Co3Cu (Pmmn)

This crystal was derived from Ni3Cu (Pmmn) by replacing Ni by Co.

VASP relaxed the cell in PBEsol, with PBE PAW potentials (Co, Cu), a 500 eV cutoff, Gaussian smearing of 0.1 eV. That geometry also served for r2SCAN (VASP). A copy was also relaxed with the machine-learned potential MACE-MPA-0.

Computing times, on virtual CPUs of a shared Intel Xeon server
Method | k-points | One run
PBEsol (VASP) | 9×8×9 | not given
r2SCAN (VASP) | 9×8×9 | not given
MS-B86bl (VASP) | 9×8×9 | not given
MACE-MPA-0 | n/a | under 1 s on 1 CPU
PBEsol+DMFT (w2dynamics) | 10×10×8 | 9.3 min on 16 CPUs
One run is the wall time to compute the 8-atom cell from scratch, at fixed geometry with those k-points, plus any analysis of its bands, orbitals and charges, which differs between methods. DMFT's k-points and times are for primitive cells, which can have fewer atoms, and one run covers its bands and all the iterations of its loop.

The density of states is a broadened average over interpolated bands, and can be 20% or more from the value at the Fermi level itself. The spins were started parallel, and another order may lie lower.

The crystal is orthorhombic (Pmmn). Its primitive cell in JSON:
{"lattice_angstrom": [[4.0178, 0.0, 0.0], [0.0, 4.9343, 0.0], [0.0, 0.0, 4.2824]], "species": ["Co", "Co", "Co", "Co", "Co", "Co", "Cu", "Cu"], "fractional": [[0.5, 0.5, 0.1695], [0.0, 0.0, 0.8305], [0.5, 0.2513, 0.6657], [0.0, 0.2487, 0.3343], [0.5, 0.7487, 0.6657], [0.0, 0.7513, 0.3343], [0.5, 0.0, 0.1643], [0.0, 0.5, 0.8357]]}

Property | PBEsol | MACE-MPA-0 | r2SCAN
Formation energy (eV/atom) | 0.108 | 0.109 | n/a
Spin moment per atom (μB) | 1.23 | n/a | 1.37
Volume per atom (Å³) | 10.61 | 11.19 | n/a
Bulk modulus (GPa) | n/a | 165 | n/a
Density of states within 0.4 eV of E_F (states/eV per atom) | 1.03 | n/a | 0.70

It has no band gap in PBEsol, and the states at the Fermi level are mainly Co d. Dynamical mean-field theory (PBEsol+DMFT in w2dynamics; U = 7.3 eV and J = 0.88 eV on Co d) describes the paramagnet at 600 K. Such results depend on U and J. The paramagnet is a metal whose quasiparticles are damped, so its mass enhancement is rough. It has a mass enhancement of 2.6 and unscreened d moments of up to 0.9 μB.

At 0 K, MACE-MPA-0 finds no imaginary vibration in a supercell of 64 atoms. In PBEsol it is unstable against its elements.